Relaxed structures: ZrSnSe4

One point defect at a time was put into ZrSnSe4: Se vacancy (next to 2 Sn and 1 Zr); Se-on-Sn antisite; Zr-on-Sn antisite. The perfect cell has 24 atoms. Its lattice was held, and the atoms relaxed.

A neutral Se vacancy (next to 2 Sn and 1 Zr) in ZrSnSe4 (Imma), 24-atom cell, relaxed in PBE (VASP):
23
Lattice="0 7.6132 0 7.7993 0 0 0 0 -11.2114" pbc="T T T"
Se 1.974 1.675 -11.195
Se 5.825 1.675 -11.195
Zr 3.9 3.489 -11.084
Se 1.957 5.508 -11.136
Se 5.843 5.508 -11.136
Se 3.9 0.203 -8.595
Se 0 0.053 -8.439
Se 3.9 3.777 -8.412
Sn 2.102 5.906 -8.449
Sn 5.697 5.906 -8.449
Zr 0 0.283 -5.737
Se 1.874 2.131 -5.664
Se 5.925 2.131 -5.664
Se 1.869 5.796 -5.741
Se 5.93 5.796 -5.741
Zr 0 3.991 -5.137
Se 0 7.513 -3.052
Sn 1.97 1.845 -2.768
Sn 5.829 1.845 -2.768
Se 3.9 7.44 -2.85
Se 3.9 3.84 -2.574
Se 0 3.915 -2.612
Zr 3.9 7.348 -0.204

A neutral Se-on-Sn antisite in ZrSnSe4 (Imma), 24-atom cell, relaxed in PBE (VASP):
{"group": "P2/m", "cell": {"a": 7.799, "b": 7.613, "c": 11.211, "beta": 90.0}, "sites": [["Se", "1c", 0, 0, 0.5], ["Se", "2m", 0.005, 0, 0.7384], ["Se", "2m", 0.4975, 0, 0.7531], ["Se", "2n", 0.0074, 0.5, 0.75], ["Se", "2n", 0.4997, 0.5, 0.7467], ["Se", "4o", 0.2443, 0.2496, 0.504], ["Se", "4o", 0.2497, 0.2464, 0.9943], ["Sn", "1b", 0, 0.5, 0], ["Sn", "1e", 0.5, 0.5, 0], ["Sn", "1g", 0.5, 0, 0.5], ["Zr", "4o", 0.2543, 0.2513, 0.7472]]}

A neutral Zr-on-Sn antisite in ZrSnSe4 (Imma), 24-atom cell, relaxed in PBE (VASP):
{"group": "P2/m", "cell": {"a": 7.799, "b": 7.613, "c": 11.211, "beta": 90.0}, "sites": [["Se", "2m", 0.0037, 0, 0.2564], ["Se", "2m", 0.4887, 0, 0.7505], ["Se", "2n", 0.0025, 0.5, 0.2505], ["Se", "2n", 0.4911, 0.5, 0.7489], ["Se", "4o", 0.2439, 0.2528, 0.5021], ["Se", "4o", 0.25, 0.2469, 0.991], ["Sn", "1b", 0, 0.5, 0], ["Sn", "1e", 0.5, 0.5, 0], ["Sn", "1g", 0.5, 0, 0.5], ["Zr", "1c", 0, 0, 0.5], ["Zr", "4o", 0.2433, 0.2519, 0.7422]]}
